Relaxed structures: CaCuO2

Hydrostatic pressure was applied to CaCuO2. The atoms and the lattice relaxed at each pressure.

CaCuO2 (Cmmm), at 4 GPa, relaxed in r2SCAN:
{"group": "Cmmm", "cell": {"a": 5.356, "b": 10.93, "c": 3.097}, "sites": [["Ca", "4i", 0, 0.1355, 0], ["Cu", "4j", 0, 0.3781, 0.5], ["O", "4f", 0.25, 0.25, 0.5], ["O", "4h", 0.2415, 0, 0.5]]}

CaCuO2 (Cmmm), at 4 GPa, relaxed in PBEsol:
{"group": "Cmmm", "cell": {"a": 5.324, "b": 10.892, "c": 3.085}, "sites": [["Ca", "4i", 0, 0.1363, 0], ["Cu", "4j", 0, 0.3785, 0.5], ["O", "4f", 0.25, 0.25, 0.5], ["O", "4h", 0.2395, 0, 0.5]]}

CaCuO2 (Cmmm), at 8 GPa, relaxed in r2SCAN:
{"group": "Cmmm", "cell": {"a": 5.323, "b": 10.861, "c": 3.052}, "sites": [["Ca", "4i", 0, 0.135, 0], ["Cu", "4j", 0, 0.3781, 0.5], ["O", "4f", 0.25, 0.25, 0.5], ["O", "4h", 0.2407, 0, 0.5]]}

CaCuO2 (Cmmm), at 8 GPa, relaxed in PBEsol:
{"group": "Cmmm", "cell": {"a": 5.292, "b": 10.822, "c": 3.038}, "sites": [["Ca", "4i", 0, 0.1358, 0], ["Cu", "4j", 0, 0.3786, 0.5], ["O", "4f", 0.25, 0.25, 0.5], ["O", "4h", 0.2387, 0, 0.5]]}

CaCuO2 (Cmmm), at 12 GPa, relaxed in r2SCAN:
{"group": "Cmmm", "cell": {"a": 5.295, "b": 10.799, "c": 3.011}, "sites": [["Ca", "4i", 0, 0.1346, 0], ["Cu", "4j", 0, 0.3782, 0.5], ["O", "4f", 0.25, 0.25, 0.5], ["O", "4h", 0.2402, 0, 0.5]]}

CaCuO2 (Cmmm), at 12 GPa, relaxed in PBEsol:
{"group": "Cmmm", "cell": {"a": 5.264, "b": 10.759, "c": 2.996}, "sites": [["Ca", "4i", 0, 0.1354, 0], ["Cu", "4j", 0, 0.3786, 0.5], ["O", "4f", 0.25, 0.25, 0.5], ["O", "4h", 0.238, 0, 0.5]]}

CaCuO2 (Cmmm), at 16 GPa, relaxed in r2SCAN:
{"group": "Cmmm", "cell": {"a": 5.27, "b": 10.743, "c": 2.974}, "sites": [["Ca", "4i", 0, 0.1343, 0], ["Cu", "4j", 0, 0.3782, 0.5], ["O", "4f", 0.25, 0.25, 0.5], ["O", "4h", 0.2397, 0, 0.5]]}

CaCuO2 (Cmmm), at 16 GPa, relaxed in PBEsol:
{"group": "Cmmm", "cell": {"a": 5.239, "b": 10.704, "c": 2.959}, "sites": [["Ca", "4i", 0, 0.1351, 0], ["Cu", "4j", 0, 0.3786, 0.5], ["O", "4f", 0.25, 0.25, 0.5], ["O", "4h", 0.2375, 0, 0.5]]}
